Tetragonal Ga2AlBi3 from first principles

The starting structure is that of GaBi (F-43m), with 1/3 of the Ga replaced by Al in one ordered arrangement.

How was it computed?
The geometry is from PBEsol (GPAW, 500 eV cutoff) under symmetry constraints. Values from the machine-learned potential MACE-MPA-0 follow a separate relaxation.

Computing times, on virtual CPUs of a shared server
Method | k-points | One run
PBEsol (GPAW) | 8×8×8 | 6 min on 2 CPUs
MACE-MPA-0 | n/a | under 1 s on 1 CPU
One run is the wall time to compute the 6-atom cell from scratch, at fixed geometry with those k-points, plus any analysis of its bands, orbitals and charges, which differs between methods.

The density of states is a broadened average over interpolated bands, and can be 20% or more from the value at the Fermi level itself. The orbitals' densities at the program's own Fermi level add up to more than the PBEsol density of states. Two such values in three are over 10% too low, and some by half.

Where are the atoms?
The crystal is tetragonal (I-4m2). Its primitive cell in extended XYZ format, in Å:
6
Lattice="0 -4.4825 0 -4.4825 0 0 2.2413 -2.2413 -9.4842" pbc="T T T"
Al -2.241 -4.483 -4.742
Ga 0 -2.241 -7.91
Ga 0 -2.241 -1.574
Bi 0 -4.483 -3.152
Bi -2.241 -2.241 -6.332
Bi -2.241 -2.241 0

What does the calculation predict?
Property | PBEsol | MACE-MPA-0
Formation energy (eV/atom) | 0.053 | 0.028
Volume per atom (Å³) | 31.76 | 32.73
Bulk modulus (GPa) | 43 | 45
Density of states at E_F (states/eV per atom) | 0.06 | n/a
Shear modulus (GPa) | 21 | 18
Highest phonon at Γ (cm⁻¹) | 292 | 252

It has no band gap in PBEsol.

What is known of its stability?
At 0 K, PBEsol finds no imaginary vibration at the zone centre. In PBEsol it is unstable against its elements.